Orthorhombic GaAl4N5 from first principles

The starting structure is that of AlN (F-43m), with 1/5 of the Al replaced by Ga in one ordered arrangement.

How was it computed?
The geometry is from PBEsol (VASP, 520 eV cutoff) under symmetry constraints. Values from the machine-learned potential MACE-MPA-0 follow a separate relaxation.

Computing times, on virtual CPUs of a shared server
Method | k-points | One run
PBEsol (VASP) | 8×8×8 | not given
r2SCAN (GPAW) | 8×8×8 | 23 min on 4 CPUs
PBE0 (VASP) | 4×4×4 | not given
MACE-MPA-0 | n/a | under 1 s on 1 CPU
One run is the wall time to compute the 10-atom cell from scratch, at fixed geometry with those k-points, plus any analysis of its bands, orbitals and charges, which differs between methods.

Where are the atoms?
The crystal is orthorhombic (Imm2). Its primitive cell in fractional coordinates:
a, b, c = 8.235, 8.235, 8.235 Å; α, β, γ = 158.21°, 38.19°, 149.03°
N 0.8479 0.7452 0.1027
N 0.4483 0.7482 0.7001
N 0.048 0.7482 0.2999
N 0.6425 0.7452 0.8973
N 0.2632 0.7632 0.5
Al 0.6012 0 0.6012
Al 0.2009 0.0002 0.2007
Al 0.7994 0.0002 0.7993
Al 0.3989 0 0.3988
Ga 0.9997 0.9997 0

Al has 4 N at 1.89 to 1.90 Å; Ga has 4 N at 1.94 to 1.95 Å.

What is known of its stability?
At 0 K, MACE-MPA-0 finds no imaginary vibration in a supercell of 80 atoms.

What does the calculation predict?
Property | PBEsol | MACE-MPA-0
Formation energy (eV/atom) | −1.322 | −1.267
Bulk modulus (GPa) | n/a | 192